Relaxed structures: FeNiB2

In FeNiB2, one Ni atom in 6 was replaced by Al, Co or Cu. All runs used one cell of 24 atoms, in which the atoms and the lattice relaxed.

Al substituting for Ni in FeNiB2 (Amm2), 1 in 6, spin-polarized, relaxed in PBE (VASP):
{"group": "Imm2", "cell": {"a": 5.978, "b": 8.825, "c": 7.401}, "sites": [["Al", "2a", 0, 0, 0.1515], ["B", "2a", 0, 0, 0.4471], ["B", "2b", 0, 0.5, 0.9291], ["B", "4c", 0.2474, 0.5, 0.0737], ["B", "4d", 0, 0.1723, 0.9264], ["B", "4d", 0, 0.3327, 0.427], ["B", "8e", 0.2468, 0.3277, 0.5637], ["Fe", "4c", 0.246, 0, 0.8603], ["Fe", "8e", 0.2456, 0.1608, 0.3552], ["Ni", "2b", 0, 0.5, 0.6408], ["Ni", "4d", 0, 0.169, 0.647], ["Ni", "4d", 0, 0.3334, 0.1437]]}

Co substituting for Ni in FeNiB2 (Amm2), 1 in 6, spin-polarized, relaxed in PBE (VASP):
{"group": "Imm2", "cell": {"a": 6.001, "b": 8.701, "c": 7.332}, "sites": [["B", "2a", 0, 0, 0.5769], ["B", "2b", 0, 0.5, 0.0707], ["B", "4c", 0.249, 0, 0.4301], ["B", "4d", 0, 0.1649, 0.0699], ["B", "4d", 0, 0.3328, 0.5705], ["B", "8e", 0.2486, 0.1649, 0.9293], ["Co", "2a", 0, 0, 0.862], ["Fe", "4c", 0.2471, 0.5, 0.6425], ["Fe", "8e", 0.2487, 0.3332, 0.1411], ["Ni", "2b", 0, 0.5, 0.3557], ["Ni", "4d", 0, 0.1661, 0.3572], ["Ni", "4d", 0, 0.3338, 0.8563]]}

Cu substituting for Ni in FeNiB2 (Amm2), 1 in 6, spin-polarized, relaxed in PBE (VASP):
{"group": "Imm2", "cell": {"a": 5.988, "b": 8.793, "c": 7.37}, "sites": [["B", "2a", 0, 0, 0.438], ["B", "2b", 0, 0.5, 0.9287], ["B", "4c", 0.2487, 0.5, 0.0706], ["B", "4d", 0, 0.1694, 0.9277], ["B", "4d", 0, 0.3337, 0.4279], ["B", "8e", 0.2478, 0.3302, 0.567], ["Cu", "2a", 0, 0, 0.1501], ["Fe", "4c", 0.2464, 0, 0.8586], ["Fe", "8e", 0.2495, 0.1655, 0.3568], ["Ni", "2b", 0, 0.5, 0.6418], ["Ni", "4d", 0, 0.1676, 0.6444], ["Ni", "4d", 0, 0.3331, 0.1438]]}
